Relaxed structures: AuAg3In2

Hydrostatic pressure was applied to AuAg3In2. The atoms and the lattice relaxed at each pressure.

AuAg3In2 (P-6m2), at 2 GPa, relaxed in PBEsol (VASP):
{"group": "P-6m2", "cell": {"a": 4.702, "c": 5.696}, "sites": [["Ag", "1c", "1/3", "2/3", 0], ["Ag", "2i", "2/3", "1/3", 0.2473], ["Au", "1b", 0, 0, 0.5], ["In", "1a", 0, 0, 0], ["In", "1d", "1/3", "2/3", 0.5]]}

AuAg3In2 (P-6m2), at 4 GPa, relaxed in PBEsol (VASP):
{"group": "P-6m2", "cell": {"a": 4.677, "c": 5.659}, "sites": [["Ag", "1c", "1/3", "2/3", 0], ["Ag", "2i", "2/3", "1/3", 0.2474], ["Au", "1b", 0, 0, 0.5], ["In", "1a", 0, 0, 0], ["In", "1d", "1/3", "2/3", 0.5]]}

AuAg3In2 (P-6m2), at 8 GPa, relaxed in PBEsol (VASP):
{"group": "P-6m2", "cell": {"a": 4.633, "c": 5.597}, "sites": [["Ag", "1c", "1/3", "2/3", 0], ["Ag", "2i", "2/3", "1/3", 0.2476], ["Au", "1b", 0, 0, 0.5], ["In", "1a", 0, 0, 0], ["In", "1d", "1/3", "2/3", 0.5]]}
